Relaxed structures: HfZrN2

In HfZrN2, every Zr atom was replaced by Ti, Ge or Mo. Each began in the structure of HfZrN2, and the atoms and the lattice relaxed within its symmetry.

HfZrN2 (P4/mmm), relaxed in optB88-vdW (SIESTA):
{"group": "P4/mmm", "cell": {"a": 3.235, "c": 4.582}, "sites": [["Hf", "1d", 0.5, 0.5, 0.5], ["N", "1b", 0, 0, 0.5], ["N", "1c", 0.5, 0.5, 0], ["Zr", "1a", 0, 0, 0]]}

HfGeN2 (P4/mmm), unstable to distortion according to a learned potential, relaxed in r2SCAN (VASP):
{"group": "P4/mmm", "cell": {"a": 3.205, "c": 4.574}, "sites": [["Ge", "1a", 0, 0, 0], ["Hf", "1d", 0.5, 0.5, 0.5], ["N", "1b", 0, 0, 0.5], ["N", "1c", 0.5, 0.5, 0]]}

HfGeN2 (P4/mmm), unstable to distortion according to a learned potential, relaxed in LDA (GPAW):
{"group": "P4/mmm", "cell": {"a": 3.159, "c": 4.536}, "sites": [["Ge", "1a", 0, 0, 0], ["Hf", "1d", 0.5, 0.5, 0.5], ["N", "1b", 0, 0, 0.5], ["N", "1c", 0.5, 0.5, 0]]}

HfGeN2 (P4/mmm), unstable to distortion according to a learned potential, relaxed in optB88-vdW (SIESTA):
{"group": "P4/mmm", "cell": {"a": 3.246, "c": 4.637}, "sites": [["Ge", "1a", 0, 0, 0], ["Hf", "1d", 0.5, 0.5, 0.5], ["N", "1b", 0, 0, 0.5], ["N", "1c", 0.5, 0.5, 0]]}

HfMoN2 (P4/mmm), unstable to distortion according to a learned potential, relaxed in LDA (GPAW):
{"group": "P4/mmm", "cell": {"a": 3.082, "c": 4.385}, "sites": [["Hf", "1d", 0.5, 0.5, 0.5], ["Mo", "1a", 0, 0, 0], ["N", "1b", 0, 0, 0.5], ["N", "1c", 0.5, 0.5, 0]]}

HfMoN2 (P4/mmm), held on the lattice of HfZrN2, relaxed in r2SCAN (VASP):
{"group": "P4/mmm", "cell": {"a": 3.216, "c": 4.553}, "sites": [["Hf", "1d", 0.5, 0.5, 0.5], ["Mo", "1a", 0, 0, 0], ["N", "1b", 0, 0, 0.5], ["N", "1c", 0.5, 0.5, 0]]}

HfMoN2 (P4/mmm), held on the lattice of HfZrN2, relaxed in PBEsol (VASP):
{"group": "P4/mmm", "cell": {"a": 3.197, "c": 4.526}, "sites": [["Hf", "1d", 0.5, 0.5, 0.5], ["Mo", "1a", 0, 0, 0], ["N", "1b", 0, 0, 0.5], ["N", "1c", 0.5, 0.5, 0]]}

HfMoN2 (P4/mmm), held on the lattice of HfZrN2, relaxed in LDA (GPAW):
{"group": "P4/mmm", "cell": {"a": 3.173, "c": 4.492}, "sites": [["Hf", "1d", 0.5, 0.5, 0.5], ["Mo", "1a", 0, 0, 0], ["N", "1b", 0, 0, 0.5], ["N", "1c", 0.5, 0.5, 0]]}
